Computed properties of NaLi2InF6 (R3)

The starting structure is a calculated one from the Alexandria database (agm004957160).

Structure relaxed by r2SCAN in the program VASP. Also run on that structure: G0W0@r2SCAN (VASP). Relaxed separately: PBEsol (VASP) and the machine-learned potential SevenNet-0.

Computing times, on virtual CPUs of a shared AMD EPYC server
Method | k-points | One run
r2SCAN (VASP) | 8×8×8 | 4.3 min on 6 CPUs
PBEsol (VASP) | 8×8×8 | 3.5 min on 2 CPUs
HSE06 (VASP) | 3×3×3 | 5.6 min on 8 CPUs
G0W0@r2SCAN (VASP) | 3×3×3 | 8 min on 16 CPUs
evGW0@r2SCAN (VASP) | 3×3×3 | 9.8 min on 16 CPUs
G0W0+BSE (VASP) | 4×4×4 | 2.8 min on 16 CPUs
SevenNet-0 | n/a | under 1 s on 1 CPU
One run is the wall time to compute the 10-atom cell from scratch, at fixed geometry with those k-points, plus any analysis of its bands, orbitals and charges, which differs between methods. Semilocal runs correct the energies, forces and stresses of HSE06 (VASP) for a coarse k-mesh, and a single run's time leaves them out. The time of a method with +BSE in its name includes its semilocal bands and screening, but not the run whose gap it borrows.

The G0W0@r2SCAN gap is rough, as its basis and k-mesh aren't fully converged.

{"space_group": "R3 (No. 146, hexagonal axes)", "abc_angstrom": [5.272, 5.272, 14.25], "angles": [90, 90, 120], "sites": [["Li", "3a", 0, 0, 0.2122], ["Li", "3a", 0, 0, 0.713], ["F", "9b", 0.3271, 0.0172, 0.1092], ["F", "9b", 0.2888, 0.3489, 0.2715], ["Na", "3a", 0, 0, 0.9992], ["In", "3a", 0, 0, 0.5062]]}

Na has 6 F at 2.21 to 2.30 Å; Li has 6 F at 1.90 to 2.23 Å; In has 6 F at 2.07 to 2.11 Å.

At 0 K, SevenNet-0 finds no imaginary vibration in a supercell of 80 atoms.

Property | Method and value
Band gap (eV) | r2SCAN gives 6.08, G0W0@r2SCAN gives 9.48, PBEsol gives 5.21
Formation energy (eV/atom) | r2SCAN gives −3.020, PBEsol gives −2.754, SevenNet-0 gives −2.733
Volume per atom (Å³) | r2SCAN gives 11.43, PBEsol gives 11.74, SevenNet-0 gives 12.41
Bulk modulus (GPa) | SevenNet-0 gives 40
Harmonic-mean electron mass (m_e) | r2SCAN gives 0.689

In r2SCAN the gap is nearly direct; the valence edge is mainly F p. The self-consistent evGW0@r2SCAN in the program VASP gives a band gap of 9.95 eV. Excitons were added by the Bethe-Salpeter equation (G0W0+BSE, in VASP), on r2SCAN bands moved rigidly to the gap of G0W0@r2SCAN. In tests, such excitons' binding energies lay 10 to 90% above those of published calculations. The ions are held still. In a polar crystal their screening weakens the real binding, at times severalfold if it is well under 1 eV. The equation's k-mesh and limited bands can put its refractive index 5% off, or 10% near the absorption edge. Too narrow a borrowed gap puts the excitons too low by as much, and an index too high. In G0W0+BSE, the lowest direct exciton's binding energy is 2.24 eV, the lowest bright exciton's energy is 7.36 eV and the mean refractive index at 589 nm is 1.42. The binding energy counts from the smallest direct gap, and that exciton is dark or weak.